Relaxed structures: In3Al2AsSb4

Hydrostatic pressure was applied to In3Al2AsSb4. The atoms and the lattice relaxed at each pressure.

In3Al2AsSb4 (R3m), relaxed in r2SCAN (our DFT code):
{"group": "R3m", "cell": {"a": 4.467, "c": 54.601}, "sites": [["Al", "3a", 0, 0, 0.5964], ["Al", "3a", 0, 0, 0.8023], ["As", "3a", 0, 0, 0.5514], ["In", "3a", 0, 0, 0.203], ["In", "3a", 0, 0, 0.401], ["In", "3a", 0, 0, 0.9969], ["Sb", "3a", 0, 0, 0.1509], ["Sb", "3a", 0, 0, 0.3494], ["Sb", "3a", 0, 0, 0.7535], ["Sb", "3a", 0, 0, 0.9451]]}

In3Al2AsSb4 (R3m), relaxed in PBEsol (our DFT code):
{"group": "R3m", "cell": {"a": 4.449, "c": 54.329}, "sites": [["Al", "3a", 0, 0, 0.1975], ["Al", "3a", 0, 0, 0.4036], ["As", "3a", 0, 0, 0.4488], ["In", "3a", 0, 0, 0.0032], ["In", "3a", 0, 0, 0.599], ["In", "3a", 0, 0, 0.7969], ["Sb", "3a", 0, 0, 0.055], ["Sb", "3a", 0, 0, 0.2465], ["Sb", "3a", 0, 0, 0.6506], ["Sb", "3a", 0, 0, 0.849]]}

In3Al2AsSb4 (R3m), relaxed in AM05 (VASP):
{"group": "R3m", "cell": {"a": 4.464, "c": 54.51}, "sites": [["Al", "3a", 0, 0, 0.1976], ["Al", "3a", 0, 0, 0.4036], ["As", "3a", 0, 0, 0.4488], ["In", "3a", 0, 0, 0.0031], ["In", "3a", 0, 0, 0.599], ["In", "3a", 0, 0, 0.7969], ["Sb", "3a", 0, 0, 0.0548], ["Sb", "3a", 0, 0, 0.2466], ["Sb", "3a", 0, 0, 0.6506], ["Sb", "3a", 0, 0, 0.849]]}

In3Al2AsSb4 (R3m), relaxed in optPBE-vdW (VASP):
{"group": "R3m", "cell": {"a": 4.532, "c": 55.414}, "sites": [["Al", "3a", 0, 0, 0.1976], ["Al", "3a", 0, 0, 0.4036], ["As", "3a", 0, 0, 0.4485], ["In", "3a", 0, 0, 0.0032], ["In", "3a", 0, 0, 0.5989], ["In", "3a", 0, 0, 0.797], ["Sb", "3a", 0, 0, 0.0551], ["Sb", "3a", 0, 0, 0.2463], ["Sb", "3a", 0, 0, 0.6506], ["Sb", "3a", 0, 0, 0.8491]]}

In3Al2AsSb4 (R3m), relaxed in r2SCAN+rVV10 (our DFT code):
{"group": "R3m", "cell": {"a": 4.447, "c": 54.368}, "sites": [["Al", "3a", 0, 0, 0.1976], ["Al", "3a", 0, 0, 0.4036], ["As", "3a", 0, 0, 0.4487], ["In", "3a", 0, 0, 0.0031], ["In", "3a", 0, 0, 0.599], ["In", "3a", 0, 0, 0.797], ["Sb", "3a", 0, 0, 0.0549], ["Sb", "3a", 0, 0, 0.2465], ["Sb", "3a", 0, 0, 0.6506], ["Sb", "3a", 0, 0, 0.8491]]}

In3Al2AsSb4 (R3m), relaxed in HSE12 (our DFT code):
{"group": "R3m", "cell": {"a": 4.449, "c": 54.476}, "sites": [["Al", "3a", 0, 0, 0.1978], ["Al", "3a", 0, 0, 0.4035], ["As", "3a", 0, 0, 0.4487], ["In", "3a", 0, 0, 0.003], ["In", "3a", 0, 0, 0.599], ["In", "3a", 0, 0, 0.7971], ["Sb", "3a", 0, 0, 0.0548], ["Sb", "3a", 0, 0, 0.2466], ["Sb", "3a", 0, 0, 0.6505], ["Sb", "3a", 0, 0, 0.8491]]}

In3Al2AsSb4 (R3m), at 0.5 GPa, relaxed in r2SCAN (our DFT code):
{"group": "R3m", "cell": {"a": 4.452, "c": 54.428}, "sites": [["Al", "3a", 0, 0, 0.1976], ["Al", "3a", 0, 0, 0.4036], ["As", "3a", 0, 0, 0.4486], ["In", "3a", 0, 0, 0.0031], ["In", "3a", 0, 0, 0.599], ["In", "3a", 0, 0, 0.797], ["Sb", "3a", 0, 0, 0.0549], ["Sb", "3a", 0, 0, 0.2465], ["Sb", "3a", 0, 0, 0.6506], ["Sb", "3a", 0, 0, 0.8491]]}

In3Al2AsSb4 (R3m), at 0.5 GPa, relaxed in PBEsol (our DFT code):
{"group": "R3m", "cell": {"a": 4.434, "c": 54.152}, "sites": [["Al", "3a", 0, 0, 0.5964], ["Al", "3a", 0, 0, 0.8025], ["As", "3a", 0, 0, 0.5512], ["In", "3a", 0, 0, 0.2031], ["In", "3a", 0, 0, 0.401], ["In", "3a", 0, 0, 0.9968], ["Sb", "3a", 0, 0, 0.151], ["Sb", "3a", 0, 0, 0.3494], ["Sb", "3a", 0, 0, 0.7535], ["Sb", "3a", 0, 0, 0.945]]}

In3Al2AsSb4 (R3m), at 0.5 GPa, relaxed in AM05 (VASP):
{"group": "R3m", "cell": {"a": 4.448, "c": 54.321}, "sites": [["Al", "3a", 0, 0, 0.1976], ["Al", "3a", 0, 0, 0.4036], ["As", "3a", 0, 0, 0.4488], ["In", "3a", 0, 0, 0.0031], ["In", "3a", 0, 0, 0.5991], ["In", "3a", 0, 0, 0.7969], ["Sb", "3a", 0, 0, 0.0549], ["Sb", "3a", 0, 0, 0.2466], ["Sb", "3a", 0, 0, 0.6506], ["Sb", "3a", 0, 0, 0.849]]}

In3Al2AsSb4 (R3m), at 0.5 GPa, relaxed in HSE06 (our DFT code):
{"group": "R3m", "cell": {"a": 4.445, "c": 54.418}, "sites": [["Al", "3a", 0, 0, 0.1977], ["Al", "3a", 0, 0, 0.4035], ["As", "3a", 0, 0, 0.4487], ["In", "3a", 0, 0, 0.003], ["In", "3a", 0, 0, 0.599], ["In", "3a", 0, 0, 0.7971], ["Sb", "3a", 0, 0, 0.0548], ["Sb", "3a", 0, 0, 0.2465], ["Sb", "3a", 0, 0, 0.6505], ["Sb", "3a", 0, 0, 0.8491]]}

In3Al2AsSb4 (R3m), at 0.5 GPa, relaxed in HSE12 (our DFT code):
{"group": "R3m", "cell": {"a": 4.435, "c": 54.315}, "sites": [["Al", "3a", 0, 0, 0.1977], ["Al", "3a", 0, 0, 0.4035], ["As", "3a", 0, 0, 0.4487], ["In", "3a", 0, 0, 0.003], ["In", "3a", 0, 0, 0.599], ["In", "3a", 0, 0, 0.7971], ["Sb", "3a", 0, 0, 0.0548], ["Sb", "3a", 0, 0, 0.2465], ["Sb", "3a", 0, 0, 0.6505], ["Sb", "3a", 0, 0, 0.8491]]}

In3Al2AsSb4 (R3m), at 1 GPa, relaxed in r2SCAN (our DFT code):
{"group": "R3m", "cell": {"a": 4.438, "c": 54.263}, "sites": [["Al", "3a", 0, 0, 0.1976], ["Al", "3a", 0, 0, 0.4036], ["As", "3a", 0, 0, 0.4486], ["In", "3a", 0, 0, 0.0031], ["In", "3a", 0, 0, 0.599], ["In", "3a", 0, 0, 0.797], ["Sb", "3a", 0, 0, 0.055], ["Sb", "3a", 0, 0, 0.2464], ["Sb", "3a", 0, 0, 0.6506], ["Sb", "3a", 0, 0, 0.8491]]}

In3Al2AsSb4 (R3m), at 1 GPa, relaxed in PBEsol (our DFT code):
{"group": "R3m", "cell": {"a": 4.42, "c": 53.981}, "sites": [["Al", "3a", 0, 0, 0.1975], ["Al", "3a", 0, 0, 0.4036], ["As", "3a", 0, 0, 0.4488], ["In", "3a", 0, 0, 0.0032], ["In", "3a", 0, 0, 0.599], ["In", "3a", 0, 0, 0.7968], ["Sb", "3a", 0, 0, 0.055], ["Sb", "3a", 0, 0, 0.2464], ["Sb", "3a", 0, 0, 0.6506], ["Sb", "3a", 0, 0, 0.849]]}

In3Al2AsSb4 (R3m), at 1 GPa, relaxed in AM05 (VASP):
{"group": "R3m", "cell": {"a": 4.434, "c": 54.138}, "sites": [["Al", "3a", 0, 0, 0.1976], ["Al", "3a", 0, 0, 0.4036], ["As", "3a", 0, 0, 0.4488], ["In", "3a", 0, 0, 0.0031], ["In", "3a", 0, 0, 0.5991], ["In", "3a", 0, 0, 0.7969], ["Sb", "3a", 0, 0, 0.0549], ["Sb", "3a", 0, 0, 0.2466], ["Sb", "3a", 0, 0, 0.6506], ["Sb", "3a", 0, 0, 0.849]]}

In3Al2AsSb4 (R3m), at 1 GPa, relaxed in HSE06 (our DFT code):
{"group": "R3m", "cell": {"a": 4.431, "c": 54.256}, "sites": [["Al", "3a", 0, 0, 0.1977], ["Al", "3a", 0, 0, 0.4035], ["As", "3a", 0, 0, 0.4487], ["In", "3a", 0, 0, 0.0031], ["In", "3a", 0, 0, 0.599], ["In", "3a", 0, 0, 0.7971], ["Sb", "3a", 0, 0, 0.0549], ["Sb", "3a", 0, 0, 0.2465], ["Sb", "3a", 0, 0, 0.6505], ["Sb", "3a", 0, 0, 0.8491]]}

In3Al2AsSb4 (R3m), at 1 GPa, relaxed in HSE12 (our DFT code):
{"group": "R3m", "cell": {"a": 4.422, "c": 54.159}, "sites": [["Al", "3a", 0, 0, 0.5965], ["Al", "3a", 0, 0, 0.8023], ["As", "3a", 0, 0, 0.5513], ["In", "3a", 0, 0, 0.2029], ["In", "3a", 0, 0, 0.4009], ["In", "3a", 0, 0, 0.9969], ["Sb", "3a", 0, 0, 0.1509], ["Sb", "3a", 0, 0, 0.3495], ["Sb", "3a", 0, 0, 0.7535], ["Sb", "3a", 0, 0, 0.9452]]}

In3Al2AsSb4 (R3m), at 2 GPa, relaxed in r2SCAN (our DFT code):
{"group": "R3m", "cell": {"a": 4.412, "c": 53.955}, "sites": [["Al", "3a", 0, 0, 0.1975], ["Al", "3a", 0, 0, 0.4036], ["As", "3a", 0, 0, 0.4487], ["In", "3a", 0, 0, 0.0032], ["In", "3a", 0, 0, 0.599], ["In", "3a", 0, 0, 0.797], ["Sb", "3a", 0, 0, 0.055], ["Sb", "3a", 0, 0, 0.2464], ["Sb", "3a", 0, 0, 0.6506], ["Sb", "3a", 0, 0, 0.8491]]}

In3Al2AsSb4 (R3m), at 2 GPa, relaxed in PBEsol (our DFT code):
{"group": "R3m", "cell": {"a": 4.394, "c": 53.658}, "sites": [["Al", "3a", 0, 0, 0.5964], ["Al", "3a", 0, 0, 0.8026], ["As", "3a", 0, 0, 0.5511], ["In", "3a", 0, 0, 0.2032], ["In", "3a", 0, 0, 0.4009], ["In", "3a", 0, 0, 0.9967], ["Sb", "3a", 0, 0, 0.151], ["Sb", "3a", 0, 0, 0.3494], ["Sb", "3a", 0, 0, 0.7536], ["Sb", "3a", 0, 0, 0.9449]]}

In3Al2AsSb4 (R3m), at 2 GPa, relaxed in AM05 (VASP):
{"group": "R3m", "cell": {"a": 4.406, "c": 53.799}, "sites": [["Al", "3a", 0, 0, 0.5965], ["Al", "3a", 0, 0, 0.8025], ["As", "3a", 0, 0, 0.5512], ["In", "3a", 0, 0, 0.2031], ["In", "3a", 0, 0, 0.4009], ["In", "3a", 0, 0, 0.9969], ["Sb", "3a", 0, 0, 0.151], ["Sb", "3a", 0, 0, 0.3494], ["Sb", "3a", 0, 0, 0.7535], ["Sb", "3a", 0, 0, 0.9451]]}

In3Al2AsSb4 (R3m), at 2 GPa, relaxed in optPBE-vdW (VASP):
{"group": "R3m", "cell": {"a": 4.466, "c": 54.635}, "sites": [["Al", "3a", 0, 0, 0.5964], ["Al", "3a", 0, 0, 0.8026], ["As", "3a", 0, 0, 0.5513], ["In", "3a", 0, 0, 0.203], ["In", "3a", 0, 0, 0.401], ["In", "3a", 0, 0, 0.9966], ["Sb", "3a", 0, 0, 0.1509], ["Sb", "3a", 0, 0, 0.3495], ["Sb", "3a", 0, 0, 0.7538], ["Sb", "3a", 0, 0, 0.9448]]}

In3Al2AsSb4 (R3m), at 2 GPa, relaxed in r2SCAN+rVV10 (our DFT code):
{"group": "R3m", "cell": {"a": 4.395, "c": 53.75}, "sites": [["Al", "3a", 0, 0, 0.1975], ["Al", "3a", 0, 0, 0.4035], ["As", "3a", 0, 0, 0.4487], ["In", "3a", 0, 0, 0.0032], ["In", "3a", 0, 0, 0.5991], ["In", "3a", 0, 0, 0.797], ["Sb", "3a", 0, 0, 0.055], ["Sb", "3a", 0, 0, 0.2464], ["Sb", "3a", 0, 0, 0.6505], ["Sb", "3a", 0, 0, 0.849]]}

In3Al2AsSb4 (R3m), at 2 GPa, relaxed in HSE06 (our DFT code):
{"group": "R3m", "cell": {"a": 4.405, "c": 53.951}, "sites": [["Al", "3a", 0, 0, 0.5965], ["Al", "3a", 0, 0, 0.8024], ["As", "3a", 0, 0, 0.5513], ["In", "3a", 0, 0, 0.2029], ["In", "3a", 0, 0, 0.401], ["In", "3a", 0, 0, 0.9969], ["Sb", "3a", 0, 0, 0.1509], ["Sb", "3a", 0, 0, 0.3495], ["Sb", "3a", 0, 0, 0.7536], ["Sb", "3a", 0, 0, 0.9451]]}

In3Al2AsSb4 (R3m), at 2 GPa, relaxed in HSE12 (our DFT code):
{"group": "R3m", "cell": {"a": 4.397, "c": 53.865}, "sites": [["Al", "3a", 0, 0, 0.1976], ["Al", "3a", 0, 0, 0.4035], ["As", "3a", 0, 0, 0.4487], ["In", "3a", 0, 0, 0.0031], ["In", "3a", 0, 0, 0.5991], ["In", "3a", 0, 0, 0.7971], ["Sb", "3a", 0, 0, 0.0549], ["Sb", "3a", 0, 0, 0.2464], ["Sb", "3a", 0, 0, 0.6505], ["Sb", "3a", 0, 0, 0.849]]}

In3Al2AsSb4 (R3m), at 2 GPa, relaxed in LDA (CP2K):
{"group": "R3m", "cell": {"a": 4.36, "c": 53.247}, "sites": [["Al", "3a", 0, 0, 0.1974], ["Al", "3a", 0, 0, 0.4035], ["As", "3a", 0, 0, 0.4488], ["In", "3a", 0, 0, 0.0032], ["In", "3a", 0, 0, 0.599], ["In", "3a", 0, 0, 0.797], ["Sb", "3a", 0, 0, 0.055], ["Sb", "3a", 0, 0, 0.2464], ["Sb", "3a", 0, 0, 0.6506], ["Sb", "3a", 0, 0, 0.8491]]}
